Relaxed structures from a DFT study of Ga on In's site in InSb (F-43m)

They can include metastable forms and reference structures, such as a clean host or a free molecule. Learned potentials proposed many of the starting structures, and made any amorphous part.

A periodic cell (GaIn26Sb27), relaxed in r2SCAN+rVV10:
54
Lattice="9.7811 0 -9.7811 0 9.7811 -9.7811 9.7811 9.7811 0" pbc="T T T"
In 16.322 16.32 -19.556
Sb 11.325 11.336 -18.015
Sb 18 18.007 -17.999
Sb 14.673 14.671 -17.939
In 9.777 6.541 -16.315
In 13.019 9.793 -16.321
In 16.3 13.043 -16.298
In 13.045 16.298 -16.3
Sb 11.413 8.154 -14.672
Sb 8.15 11.414 -14.671
Sb 14.674 11.405 -14.67
Sb 11.407 14.668 -14.676
Sb 17.936 14.671 -14.67
Sb 14.671 17.938 -14.673
In 3.247 9.783 -13.022
In 9.783 9.782 -13.04
In 16.325 9.785 -13.019
In 6.522 13.043 -13.037
In 13.045 13.042 -13.043
In 9.796 16.318 -13.021
In 16.3 16.3 -13.042
Sb 11.411 4.892 -11.413
Sb 8.148 8.153 -11.412
Sb 14.673 8.153 -11.41
Sb 4.891 11.415 -11.407
Sb 11.412 11.414 -11.411
Sb 8.155 14.675 -11.41
Sb 14.669 14.674 -11.407
Sb 18.011 11.337 -11.33
Sb 11.347 18.009 -11.341
In 13.017 3.241 -9.776
In 3.246 6.543 -9.78
In 9.782 6.523 -9.783
In 6.523 9.782 -9.776
In 13.039 9.78 -9.78
In 9.783 13.042 -9.778
In 16.32 13.022 -9.784
Ga 9.78 19.544 -9.782
Sb 8.147 4.895 -8.154
Sb 14.668 11.414 -8.152
Sb 11.41 14.677 -8.151
Sb 11.411 8.149 -8.149
Sb 4.89 8.157 -8.146
Sb 8.152 11.414 -8.148
In 6.538 0.001 -6.538
In 9.777 3.241 -6.544
In 3.261 3.265 -6.52
In 6.522 6.522 -6.516
In 9.78 9.778 -6.518
Sb 4.892 4.891 -4.889
Sb 8.154 8.149 -4.885
Sb 11.411 11.413 -4.892
In 3.264 6.521 -3.259
In -0.001 3.237 -3.237

A periodic cell (GaIn26Sb27, charge -2), relaxed in r2SCAN+rVV10:
54
Lattice="9.7811 0 -9.7811 0 9.7811 -9.7811 9.7811 9.7811 0" pbc="T T T"
In 16.316 16.312 -19.533
Sb 11.29 11.317 -18.055
Sb 14.648 14.635 -17.96
Sb 17.995 18.01 -17.973
In 16.281 13.031 -16.299
In 13.041 16.259 -16.296
Sb 11.391 8.144 -14.694
Sb 8.127 11.4 -14.686
Sb 14.655 11.373 -14.686
Sb 11.38 14.636 -14.689
Sb 17.926 14.665 -14.662
Sb 14.669 17.919 -14.673
In 9.773 9.78 -13.056
In 13.045 13.033 -13.058
In 16.288 16.291 -13.056
In 13.038 6.542 -13.049
In 16.339 9.815 -13.001
In 9.809 16.315 -13.019
Sb 11.403 4.898 -11.432
Sb 8.149 8.15 -11.416
Sb 14.688 8.157 -11.401
Sb 4.883 11.403 -11.436
Sb 11.414 11.41 -11.411
Sb 8.153 14.678 -11.407
Sb 14.682 14.668 -11.415
Sb 18.037 11.367 -11.304
Sb 11.375 18.013 -11.344
In 9.778 6.515 -9.785
In 6.511 9.779 -9.79
In 13.042 9.777 -9.773
In 9.777 13.037 -9.78
In 16.296 13.01 -9.806
In 13.007 16.29 -9.825
Sb 8.132 4.898 -8.16
Sb 4.872 8.145 -8.172
Sb 11.411 14.685 -8.151
Sb 11.42 8.139 -8.138
Sb 8.15 11.408 -8.143
Sb 14.672 11.427 -8.14
In 9.749 3.21 -6.578
In 16.277 9.743 -6.555
In 3.2 9.777 -6.584
In 9.734 16.289 -6.555
In 6.514 6.54 -6.525
In 9.786 9.776 -6.514
In 13.027 13.05 -6.534
Sb 4.889 4.906 -4.893
Sb 8.158 8.156 -4.87
Sb 11.421 11.427 -4.887
In 6.518 3.264 -3.268
In 13.01 9.747 -3.28
In 9.755 13.01 -3.263
In 3.203 3.207 -0.035
Ga 9.729 9.695 -0.049

A periodic cell (GaIn26Sb27, charge -1, net moment 1 μB), relaxed in r2SCAN+rVV10:
54
Lattice="9.7811 0 -9.7811 0 9.7811 -9.7811 9.7811 9.7811 0" pbc="T T T"
In 16.326 16.322 -19.543
Sb 11.317 11.334 -18.024
Sb 18.005 18.014 -17.984
Sb 14.668 14.665 -17.939
In 13.012 9.794 -16.331
In 16.303 13.048 -16.293
In 13.052 16.297 -16.291
In 19.543 16.315 -16.324
Sb 11.411 8.154 -14.677
Sb 8.147 11.414 -14.674
Sb 14.672 11.403 -14.67
Sb 11.403 14.665 -14.675
Sb 17.945 14.675 -14.66
Sb 14.679 17.945 -14.665
In 16.294 16.296 -13.051
In 13.044 6.527 -13.043
In 9.78 9.782 -13.045
In 16.331 9.8 -13.01
In 6.523 13.044 -13.039
In 13.05 13.048 -13.04
In 9.804 16.324 -13.015
Sb 11.411 4.895 -11.416
Sb 8.149 8.154 -11.413
Sb 14.68 8.155 -11.405
Sb 4.889 11.415 -11.413
Sb 11.416 11.414 -11.41
Sb 8.156 14.679 -11.407
Sb 14.683 14.677 -11.399
Sb 18.027 11.349 -11.315
Sb 11.362 18.016 -11.336
In 13.011 3.234 -9.782
In 9.779 6.521 -9.784
In 6.518 9.782 -9.781
In 13.044 9.781 -9.774
In 9.784 13.043 -9.777
In 16.316 13.013 -9.793
In 13.019 16.315 -9.798
Ga 9.767 19.522 -9.794
Sb 8.145 4.895 -8.153
Sb 4.885 8.155 -8.151
Sb 11.415 8.147 -8.144
Sb 8.152 11.414 -8.145
Sb 14.676 11.419 -8.144
Sb 11.414 14.684 -8.147
In 9.777 3.235 -6.551
In 6.519 6.528 -6.519
In 9.783 9.78 -6.515
In 16.31 9.767 -6.544
In 13.033 13.042 -6.527
Sb 4.891 4.893 -4.891
Sb 8.155 8.154 -4.878
Sb 11.416 11.418 -4.885
In 13.02 9.768 -3.251
In 9.769 13.012 -3.244

A periodic cell (GaIn63Sb64), relaxed in r2SCAN+rVV10:
128
Lattice="-13.0415 0 13.0415 0 13.0415 13.0415 -13.0415 13.0415 0" pbc="T T T"
In -3.234 0.001 3.231
In -0.005 3.231 3.228
In -13.044 9.809 3.236
In -6.522 3.261 3.259
In -9.784 6.525 3.259
In -3.261 6.521 3.259
In -6.523 9.784 3.261
Sb -4.891 4.891 4.89
Sb -8.151 8.152 4.891
Sb -11.411 11.415 4.888
Sb -14.673 14.672 4.89
In -9.783 3.261 6.521
In -3.26 3.261 6.52
In -6.521 6.521 6.521
In -16.302 9.781 6.519
In -9.782 9.783 6.519
In -3.258 9.782 6.524
In -13.042 13.041 6.519
In -9.784 16.301 6.517
Sb -11.412 8.152 8.149
Sb -14.672 11.412 8.15
Sb -11.412 14.673 8.15
Sb -8.151 4.891 8.151
Sb -4.89 8.151 8.151
Sb -8.15 11.413 8.15
Sb -17.933 14.672 8.151
Sb -14.67 17.935 8.15
In -9.807 0.003 9.809
In -6.522 3.261 9.783
In -9.781 6.521 9.781
In -3.258 6.524 9.783
In -19.563 9.782 9.782
In -13.043 9.781 9.78
In -6.519 9.782 9.782
In -16.302 13.041 9.781
In -9.782 13.042 9.78
In -3.232 13.041 9.808
In -13.041 16.302 9.781
In -6.518 16.299 9.781
In -9.779 19.563 9.781
Sb -11.413 4.89 11.408
Sb -14.673 8.151 11.409
Sb -8.149 8.151 11.412
Sb -17.932 11.413 11.413
Sb -11.412 11.412 11.411
Sb -4.888 11.411 11.412
Sb -21.193 14.674 11.415
Sb -14.671 14.672 11.412
Sb -8.152 14.672 11.411
Sb -17.931 17.935 11.413
Sb -11.411 17.933 11.411
Sb -14.666 21.195 11.412
In -9.814 3.232 13.041
In -13.043 6.52 13.039
In -22.847 9.809 13.042
In -16.302 9.781 13.041
In -9.782 9.78 13.041
In -19.563 13.042 13.043
In -13.042 13.041 13.041
In -6.522 13.039 13.039
In -16.302 16.302 13.042
In -9.782 16.302 13.041
In -3.233 16.27 13.04
In -19.564 19.56 13.047
In -13.04 19.563 13.042
In -16.275 22.847 13.042
Ga -13.04 26.073 13.043
Sb -24.533 14.592 14.592
Sb -14.595 24.529 14.594
Sb -14.675 4.891 14.668
Sb -17.934 8.153 14.671
Sb -11.413 8.151 14.67
Sb -21.195 11.415 14.674
Sb -14.672 11.412 14.672
Sb -8.152 11.411 14.671
Sb -17.932 14.673 14.673
Sb -11.411 14.672 14.672
Sb -4.894 14.671 14.669
Sb -21.209 17.915 14.667
Sb -14.67 17.932 14.671
Sb -8.152 17.935 14.67
Sb -17.918 21.205 14.668
Sb -11.414 21.198 14.671
In -9.785 6.516 16.299
In -13.041 9.78 16.302
In -6.519 9.78 16.3
In -22.851 13.047 16.275
In -16.302 13.041 16.302
In -9.782 13.04 16.302
In -19.565 16.302 16.302
In -13.042 16.301 16.302
In -16.301 19.562 16.301
Sb -14.671 8.15 17.933
Sb -17.931 11.413 17.935
Sb -11.41 11.409 17.933
Sb -21.206 14.669 17.919
Sb -14.671 14.67 17.932
Sb -8.151 14.672 17.932
Sb -24.46 17.914 17.913
Sb -17.93 17.93 17.933
Sb -11.413 17.935 17.932
Sb -21.193 21.189 17.93
Sb -14.668 21.206 17.919
Sb -17.917 24.457 17.916
In -19.562 13.046 19.562
In -13.043 13.037 19.563
In -16.3 16.299 19.566
In -26.077 19.56 19.559
In -19.563 19.56 19.561
In -13.047 19.56 19.564
In -22.821 22.821 19.564
In -19.563 26.077 19.562
Sb -14.668 11.41 21.197
Sb -17.917 14.666 21.207
Sb -11.412 14.67 21.19
Sb -21.192 17.929 21.192
Sb -14.665 17.914 21.209
Sb -24.455 21.205 21.206
Sb -17.933 21.191 21.192
Sb -21.207 24.457 21.208
In -16.301 19.558 22.822
In -26.076 22.847 22.849
In -13.041 16.268 22.851
Sb -14.591 14.588 24.533
Sb -17.917 17.916 24.457
Sb -21.206 21.207 24.457
Sb -24.528 24.53 24.53
In -19.561 19.562 26.078

A periodic cell (GaIn26Sb27, charge -1, net moment 1 μB), relaxed in HSE06:
54
Lattice="9.7811 0 -9.7811 0 9.7811 -9.7811 9.7811 9.7811 0" pbc="T T T"
In 16.326 16.322 -19.543
Sb 11.317 11.334 -18.024
Sb 18.005 18.014 -17.984
Sb 14.668 14.665 -17.939
In 13.012 9.794 -16.331
In 16.303 13.048 -16.293
In 13.052 16.297 -16.291
In 19.543 16.315 -16.324
Sb 11.411 8.154 -14.677
Sb 8.147 11.414 -14.674
Sb 14.672 11.403 -14.67
Sb 11.403 14.665 -14.675
Sb 17.945 14.675 -14.66
Sb 14.679 17.945 -14.665
In 16.294 16.296 -13.051
In 13.044 6.527 -13.043
In 9.78 9.782 -13.045
In 16.331 9.8 -13.01
In 6.523 13.044 -13.039
In 13.05 13.048 -13.04
In 9.804 16.324 -13.015
Sb 11.411 4.895 -11.416
Sb 8.149 8.154 -11.413
Sb 14.68 8.155 -11.405
Sb 4.889 11.415 -11.413
Sb 11.416 11.414 -11.41
Sb 8.156 14.679 -11.407
Sb 14.683 14.677 -11.399
Sb 18.027 11.349 -11.315
Sb 11.362 18.016 -11.336
In 13.011 3.234 -9.782
In 9.779 6.521 -9.784
In 6.518 9.782 -9.781
In 13.044 9.781 -9.774
In 9.784 13.043 -9.777
In 16.316 13.013 -9.793
In 13.019 16.315 -9.798
Ga 9.767 19.522 -9.794
Sb 8.145 4.895 -8.153
Sb 4.885 8.155 -8.151
Sb 11.415 8.147 -8.144
Sb 8.152 11.414 -8.145
Sb 14.676 11.419 -8.144
Sb 11.414 14.684 -8.147
In 9.777 3.235 -6.551
In 6.519 6.528 -6.519
In 9.783 9.78 -6.515
In 16.31 9.767 -6.544
In 13.033 13.042 -6.527
Sb 4.891 4.893 -4.891
Sb 8.155 8.154 -4.878
Sb 11.416 11.418 -4.885
In 13.02 9.768 -3.251
In 9.769 13.012 -3.244

A periodic cell (GaIn26Sb27, charge -1, net moment 1 μB), relaxed in DD-RSH-CAM:
54
Lattice="9.7811 0 -9.7811 0 9.7811 -9.7811 9.7811 9.7811 0" pbc="T T T"
In 16.326 16.322 -19.543
Sb 11.317 11.334 -18.024
Sb 18.005 18.014 -17.984
Sb 14.668 14.665 -17.939
In 13.012 9.794 -16.331
In 16.303 13.048 -16.293
In 13.052 16.297 -16.291
In 19.543 16.315 -16.324
Sb 11.411 8.154 -14.677
Sb 8.147 11.414 -14.674
Sb 14.672 11.403 -14.67
Sb 11.403 14.665 -14.675
Sb 17.945 14.675 -14.66
Sb 14.679 17.945 -14.665
In 16.294 16.296 -13.051
In 13.044 6.527 -13.043
In 9.78 9.782 -13.045
In 16.331 9.8 -13.01
In 6.523 13.044 -13.039
In 13.05 13.048 -13.04
In 9.804 16.324 -13.015
Sb 11.411 4.895 -11.416
Sb 8.149 8.154 -11.413
Sb 14.68 8.155 -11.405
Sb 4.889 11.415 -11.413
Sb 11.416 11.414 -11.41
Sb 8.156 14.679 -11.407
Sb 14.683 14.677 -11.399
Sb 18.027 11.349 -11.315
Sb 11.362 18.016 -11.336
In 13.011 3.234 -9.782
In 9.779 6.521 -9.784
In 6.518 9.782 -9.781
In 13.044 9.781 -9.774
In 9.784 13.043 -9.777
In 16.316 13.013 -9.793
In 13.019 16.315 -9.798
Ga 9.767 19.522 -9.794
Sb 8.145 4.895 -8.153
Sb 4.885 8.155 -8.151
Sb 11.415 8.147 -8.144
Sb 8.152 11.414 -8.145
Sb 14.676 11.419 -8.144
Sb 11.414 14.684 -8.147
In 9.777 3.235 -6.551
In 6.519 6.528 -6.519
In 9.783 9.78 -6.515
In 16.31 9.767 -6.544
In 13.033 13.042 -6.527
Sb 4.891 4.893 -4.891
Sb 8.155 8.154 -4.878
Sb 11.416 11.418 -4.885
In 13.02 9.768 -3.251
In 9.769 13.012 -3.244

A periodic cell (GaIn26Sb27), relaxed in HSE06:
54
Lattice="9.7811 0 -9.7811 0 9.7811 -9.7811 9.7811 9.7811 0" pbc="T T T"
In 16.322 16.32 -19.556
Sb 11.325 11.336 -18.015
Sb 18 18.007 -17.999
Sb 14.673 14.671 -17.939
In 9.777 6.541 -16.315
In 13.019 9.793 -16.321
In 16.3 13.043 -16.298
In 13.045 16.298 -16.3
Sb 11.413 8.154 -14.672
Sb 8.15 11.414 -14.671
Sb 14.674 11.405 -14.67
Sb 11.407 14.668 -14.676
Sb 17.936 14.671 -14.67
Sb 14.671 17.938 -14.673
In 3.247 9.783 -13.022
In 9.783 9.782 -13.04
In 16.325 9.785 -13.019
In 6.522 13.043 -13.037
In 13.045 13.042 -13.043
In 9.796 16.318 -13.021
In 16.3 16.3 -13.042
Sb 11.411 4.892 -11.413
Sb 8.148 8.153 -11.412
Sb 14.673 8.153 -11.41
Sb 4.891 11.415 -11.407
Sb 11.412 11.414 -11.411
Sb 8.155 14.675 -11.41
Sb 14.669 14.674 -11.407
Sb 18.011 11.337 -11.33
Sb 11.347 18.009 -11.341
In 13.017 3.241 -9.776
In 3.246 6.543 -9.78
In 9.782 6.523 -9.783
In 6.523 9.782 -9.776
In 13.039 9.78 -9.78
In 9.783 13.042 -9.778
In 16.32 13.022 -9.784
Ga 9.78 19.544 -9.782
Sb 8.147 4.895 -8.154
Sb 14.668 11.414 -8.152
Sb 11.41 14.677 -8.151
Sb 11.411 8.149 -8.149
Sb 4.89 8.157 -8.146
Sb 8.152 11.414 -8.148
In 6.538 0.001 -6.538
In 9.777 3.241 -6.544
In 3.261 3.265 -6.52
In 6.522 6.522 -6.516
In 9.78 9.778 -6.518
Sb 4.892 4.891 -4.889
Sb 8.154 8.149 -4.885
Sb 11.411 11.413 -4.892
In 3.264 6.521 -3.259
In -0.001 3.237 -3.237

A periodic cell (GaIn26Sb27, charge -2), relaxed in HSE06:
54
Lattice="9.7811 0 -9.7811 0 9.7811 -9.7811 9.7811 9.7811 0" pbc="T T T"
In 16.321 16.315 -19.53
Sb 11.295 11.321 -18.05
Sb 14.651 14.637 -17.955
Sb 17.992 18.009 -17.966
In 16.286 13.036 -16.293
In 13.048 16.267 -16.291
Sb 11.39 8.143 -14.694
Sb 8.124 11.401 -14.69
Sb 14.656 11.376 -14.683
Sb 11.385 14.637 -14.687
Sb 17.931 14.667 -14.661
Sb 14.673 17.923 -14.67
In 13.037 6.539 -13.05
In 9.769 9.781 -13.058
In 13.049 13.039 -13.052
In 16.279 16.284 -13.064
In 16.339 9.813 -13
In 9.813 16.318 -13.015
Sb 11.4 4.894 -11.432
Sb 8.141 8.144 -11.424
Sb 14.683 8.153 -11.4
Sb 4.877 11.402 -11.438
Sb 11.414 11.406 -11.415
Sb 8.152 14.675 -11.408
Sb 14.684 14.67 -11.411
Sb 18.032 11.37 -11.31
Sb 11.38 18.012 -11.347
In 9.775 6.518 -9.788
In 6.507 9.779 -9.794
In 13.044 9.781 -9.769
In 9.781 13.038 -9.779
In 16.293 13.008 -9.809
In 13.004 16.292 -9.828
Sb 8.131 4.894 -8.163
Sb 4.872 8.143 -8.172
Sb 11.411 14.686 -8.151
Sb 11.42 8.135 -8.139
Sb 8.146 11.405 -8.146
Sb 14.675 11.427 -8.138
In 9.754 3.214 -6.574
In 16.275 9.74 -6.556
In 3.204 9.779 -6.579
In 9.732 16.291 -6.558
In 6.514 6.539 -6.525
In 9.79 9.78 -6.513
In 13.02 13.045 -6.538
Sb 4.885 4.899 -4.897
Sb 8.159 8.153 -4.873
Sb 11.424 11.426 -4.883
In 6.516 3.262 -3.268
In 13.008 9.742 -3.283
In 9.752 13.008 -3.267
Ga 9.729 9.697 -0.05
In 3.208 3.213 -0.03

A periodic cell (GaIn26Sb27, charge -1, atomic moments summing to 0.6 μB), relaxed in HSE06:
54
Lattice="9.7811 0 -9.7811 0 9.7811 -9.7811 9.7811 9.7811 0" pbc="T T T"
In 16.326 16.322 -19.543
Sb 11.317 11.334 -18.024
Sb 18.005 18.014 -17.984
Sb 14.668 14.665 -17.939
In 13.012 9.794 -16.331
In 16.303 13.048 -16.293
In 13.052 16.297 -16.291
In 19.543 16.315 -16.324
Sb 11.411 8.154 -14.677
Sb 8.147 11.414 -14.674
Sb 14.672 11.403 -14.67
Sb 11.403 14.665 -14.675
Sb 17.945 14.675 -14.66
Sb 14.679 17.945 -14.665
In 16.294 16.296 -13.051
In 13.044 6.527 -13.043
In 9.78 9.782 -13.045
In 16.331 9.8 -13.01
In 6.523 13.044 -13.039
In 13.05 13.048 -13.04
In 9.804 16.324 -13.015
Sb 11.411 4.895 -11.416
Sb 8.149 8.154 -11.413
Sb 14.68 8.155 -11.405
Sb 4.889 11.415 -11.413
Sb 11.416 11.414 -11.41
Sb 8.156 14.679 -11.407
Sb 14.683 14.677 -11.399
Sb 18.027 11.349 -11.315
Sb 11.362 18.016 -11.336
In 13.011 3.234 -9.782
In 9.779 6.521 -9.784
In 6.518 9.782 -9.781
In 13.044 9.781 -9.774
In 9.784 13.043 -9.777
In 16.316 13.013 -9.793
In 13.019 16.315 -9.798
Ga 9.767 19.522 -9.794
Sb 8.145 4.895 -8.153
Sb 4.885 8.155 -8.151
Sb 11.415 8.147 -8.144
Sb 8.152 11.414 -8.145
Sb 14.676 11.419 -8.144
Sb 11.414 14.684 -8.147
In 9.777 3.235 -6.551
In 6.519 6.528 -6.519
In 9.783 9.78 -6.515
In 16.31 9.767 -6.544
In 13.033 13.042 -6.527
Sb 4.891 4.893 -4.891
Sb 8.155 8.154 -4.878
Sb 11.416 11.418 -4.885
In 13.02 9.768 -3.251
In 9.769 13.012 -3.244

A periodic cell (GaIn26Sb27), relaxed in DD-RSH-CAM:
54
Lattice="9.7811 0 -9.7811 0 9.7811 -9.7811 9.7811 9.7811 0" pbc="T T T"
In 16.322 16.32 -19.556
Sb 11.325 11.336 -18.015
Sb 18 18.007 -17.999
Sb 14.673 14.671 -17.939
In 9.777 6.541 -16.315
In 13.019 9.793 -16.321
In 16.3 13.043 -16.298
In 13.045 16.298 -16.3
Sb 11.413 8.154 -14.672
Sb 8.15 11.414 -14.671
Sb 14.674 11.405 -14.67
Sb 11.407 14.668 -14.676
Sb 17.936 14.671 -14.67
Sb 14.671 17.938 -14.673
In 3.247 9.783 -13.022
In 9.783 9.782 -13.04
In 16.325 9.785 -13.019
In 6.522 13.043 -13.037
In 13.045 13.042 -13.043
In 9.796 16.318 -13.021
In 16.3 16.3 -13.042
Sb 11.411 4.892 -11.413
Sb 8.148 8.153 -11.412
Sb 14.673 8.153 -11.41
Sb 4.891 11.415 -11.407
Sb 11.412 11.414 -11.411
Sb 8.155 14.675 -11.41
Sb 14.669 14.674 -11.407
Sb 18.011 11.337 -11.33
Sb 11.347 18.009 -11.341
In 13.017 3.241 -9.776
In 3.246 6.543 -9.78
In 9.782 6.523 -9.783
In 6.523 9.782 -9.776
In 13.039 9.78 -9.78
In 9.783 13.042 -9.778
In 16.32 13.022 -9.784
Ga 9.78 19.544 -9.782
Sb 8.147 4.895 -8.154
Sb 14.668 11.414 -8.152
Sb 11.41 14.677 -8.151
Sb 11.411 8.149 -8.149
Sb 4.89 8.157 -8.146
Sb 8.152 11.414 -8.148
In 6.538 0.001 -6.538
In 9.777 3.241 -6.544
In 3.261 3.265 -6.52
In 6.522 6.522 -6.516
In 9.78 9.778 -6.518
Sb 4.892 4.891 -4.889
Sb 8.154 8.149 -4.885
Sb 11.411 11.413 -4.892
In 3.264 6.521 -3.259
In -0.001 3.237 -3.237

A periodic cell (GaIn26Sb27, charge -2), relaxed in DD-RSH-CAM:
54
Lattice="9.7811 0 -9.7811 0 9.7811 -9.7811 9.7811 9.7811 0" pbc="T T T"
In 16.318 16.313 -19.539
Sb 11.304 11.322 -18.042
Sb 14.654 14.641 -17.953
Sb 17.99 18.001 -17.973
In 16.287 13.035 -16.298
In 13.044 16.272 -16.298
In 19.517 16.294 -16.338
Sb 11.394 8.144 -14.691
Sb 8.127 11.405 -14.688
Sb 14.661 11.379 -14.681
Sb 11.388 14.642 -14.686
Sb 17.93 14.665 -14.663
Sb 14.671 17.921 -14.672
In 13.037 6.537 -13.053
In 9.767 9.78 -13.062
In 13.046 13.037 -13.054
In 16.28 16.284 -13.065
In 16.336 9.801 -13.006
In 9.805 16.318 -13.018
Sb 11.406 4.894 -11.43
Sb 8.142 8.145 -11.422
Sb 14.677 8.152 -11.402
Sb 4.878 11.407 -11.436
Sb 11.411 11.402 -11.413
Sb 8.151 14.671 -11.41
Sb 14.682 14.668 -11.412
Sb 18.023 11.366 -11.319
Sb 11.369 18.009 -11.345
In 9.774 6.512 -9.79
In 6.503 9.78 -9.797
In 13.047 9.781 -9.768
In 9.78 13.04 -9.778
In 16.298 13.009 -9.806
In 13.004 16.297 -9.825
Sb 8.133 4.894 -8.157
Sb 4.874 8.145 -8.17
Sb 11.411 14.687 -8.151
Sb 11.414 8.136 -8.144
Sb 8.148 11.401 -8.148
Sb 14.678 11.426 -8.136
In 9.757 3.216 -6.57
In 16.283 9.741 -6.555
In 3.209 9.778 -6.573
In 6.511 6.538 -6.525
In 9.792 9.783 -6.51
In 13.02 13.045 -6.538
Sb 4.885 4.898 -4.898
Sb 8.159 8.151 -4.88
Sb 11.425 11.425 -4.88
In 6.513 3.263 -3.27
In 13.009 9.742 -3.275
In 9.755 13.01 -3.263
In 3.211 3.216 -0.026
Ga 9.725 9.706 -0.045

A periodic cell (GaIn26Sb27, charge -1, atomic moments summing to 0.6 μB), relaxed in DD-RSH-CAM:
54
Lattice="9.7811 0 -9.7811 0 9.7811 -9.7811 9.7811 9.7811 0" pbc="T T T"
In 16.328 16.325 -19.541
Sb 11.326 11.341 -18.018
Sb 18 18.008 -17.978
Sb 14.668 14.664 -17.939
In 13.013 9.79 -16.331
In 16.305 13.053 -16.29
In 13.057 16.3 -16.287
In 19.542 16.313 -16.326
Sb 11.407 8.15 -14.678
Sb 8.141 11.413 -14.678
Sb 14.673 11.4 -14.671
Sb 11.403 14.665 -14.675
Sb 17.945 14.675 -14.659
Sb 14.679 17.941 -14.663
In 16.29 16.294 -13.055
In 13.043 6.528 -13.043
In 9.777 9.785 -13.049
In 16.335 9.798 -13.008
In 13.054 13.053 -13.039
In 9.804 16.328 -13.012
In 13.019 19.545 -13.034
Sb 11.41 4.892 -11.418
Sb 8.146 8.15 -11.416
Sb 14.679 8.151 -11.405
Sb 4.885 11.413 -11.421
Sb 11.415 11.411 -11.409
Sb 8.155 14.677 -11.408
Sb 14.685 14.677 -11.399
Sb 18.02 11.357 -11.322
Sb 11.363 18.013 -11.338
In 9.78 6.52 -9.784
In 6.514 9.786 -9.785
In 13.051 9.784 -9.769
In 9.786 13.049 -9.773
In 16.313 13.015 -9.791
In 13.016 16.315 -9.801
Ga 9.762 19.527 -9.792
Sb 8.144 4.893 -8.153
Sb 4.885 8.151 -8.155
Sb 11.415 8.144 -8.144
Sb 8.152 11.41 -8.145
Sb 14.678 11.42 -8.139
Sb 11.417 14.683 -8.146
In 9.776 3.237 -6.548
In 6.518 6.529 -6.518
In 9.791 9.786 -6.508
In 16.307 9.762 -6.543
In 13.031 13.043 -6.527
Sb 4.888 4.892 -4.892
Sb 8.156 8.15 -4.881
Sb 11.422 11.42 -4.881
In 6.521 3.266 -3.258
In 9.772 13.015 -3.248
In 3.234 3.237 -0.006
